Relaxed structures: MnAl2Ge

Biaxial strain was applied to MnAl2Ge in the (010) plane. Positive strain is tensile. Indices refer to the conventional cell of the ordered crystal (Cmcm). The atoms and the rest of the lattice relaxed, so that the only stress is the imposed one.

MnAl2Ge (Cmcm), -3% biaxial strain in the (010) plane, spin-polarized, relaxed in PBEsol (GPAW):
{"group": "Cmcm", "cell": {"a": 3.709, "b": 7.923, "c": 7.644}, "sites": [["Al", "8f", 0, 0.157, 0.0716], ["Ge", "4c", 0, 0.4927, 0.25], ["Mn", "4c", 0, 0.1978, 0.75]]}

MnAl2Ge (Cmcm), -1.5% biaxial strain in the (010) plane, spin-polarized, relaxed in PBEsol (GPAW):
{"group": "Cmcm", "cell": {"a": 3.767, "b": 7.794, "c": 7.763}, "sites": [["Al", "8f", 0, 0.1585, 0.073], ["Ge", "4c", 0, 0.4942, 0.25], ["Mn", "4c", 0, 0.195, 0.75]]}

MnAl2Ge (Cmcm), +3% biaxial strain in the (010) plane, spin-polarized, relaxed in PBEsol (GPAW):
{"group": "Cmcm", "cell": {"a": 3.939, "b": 7.225, "c": 8.117}, "sites": [["Al", "8f", 0, 0.1636, 0.0764], ["Ge", "4c", 0, 0.4999, 0.25], ["Mn", "4c", 0, 0.1736, 0.75]]}

MnAl2Ge (Cmcm), +3% biaxial strain in the (010) plane, other dimensions held, spin-polarized, relaxed in PBEsol (GPAW):
{"group": "Cmcm", "cell": {"a": 3.939, "b": 7.659, "c": 8.117}, "sites": [["Al", "8f", 0, 0.1615, 0.0752], ["Ge", "4c", 0, 0.4972, 0.25], ["Mn", "4c", 0, 0.1882, 0.75]]}
